Ni3Si5Bi (P3m1)

Ni3Si5Bi was modelled from Ni3Si5As (P3m1; itself made from NiSi2 by substitution) by replacing As by Bi.

VASP relaxed the cell in PBEsol, with PBE PAW potentials (Si, Ni, Bi_d), a 450 eV cutoff, Gaussian smearing of 0.1 eV. A copy was also relaxed with the machine-learned potential SevenNet-0.

Computing times, on virtual CPUs of a shared server
Method | k-points | One run
PBEsol (VASP) | 10×10×4 | not given
r2SCAN (GPAW) | 10×10×4 | 4.8 min on 8 CPUs
SevenNet-0 | n/a | under 1 s on 1 CPU
One run is the wall time to compute the 9-atom cell from scratch, at fixed geometry with those k-points, plus any analysis of its bands, orbitals and charges, which differs between methods.

A machine-learned potential finds that this structure, once disturbed, distorts and gains at least 14 meV per atom. The density of states is a broadened average over interpolated bands, and can be 20% or more from the value at the Fermi level itself. The properties listed below are for a state with no moment on Ni.

The crystal is trigonal, P3m1 (No. 156), with a = 3.812 Å, c = 10.775 Å. Its sites are Si 1c (2/3, 1/3, 0.0676), 1a (0, 0, 0.2100), 1c (2/3, 1/3, 0.6393), 1a (0, 0, 0.7739), 1b (1/3, 2/3, 0.9208); Ni 1a (0, 0, 0.9896), 1c (2/3, 1/3, 0.2742), 1b (1/3, 2/3, 0.7065); Bi 1b (1/3, 2/3, 0.4180).

Property | Method and value
Formation energy (eV/atom) | PBEsol gives −0.321, SevenNet-0 gives −0.294
Volume per atom (Å³) | PBEsol gives 15.07, SevenNet-0 gives 15.46
Density of states at E_F (states/eV per atom) | PBEsol gives 0.26

It has no band gap in PBEsol. The tight-binding model GFN1-xTB has no result, as it relaxes the parent to another structure.

At 0 K, SevenNet-0 finds almost no stiffness against one strain.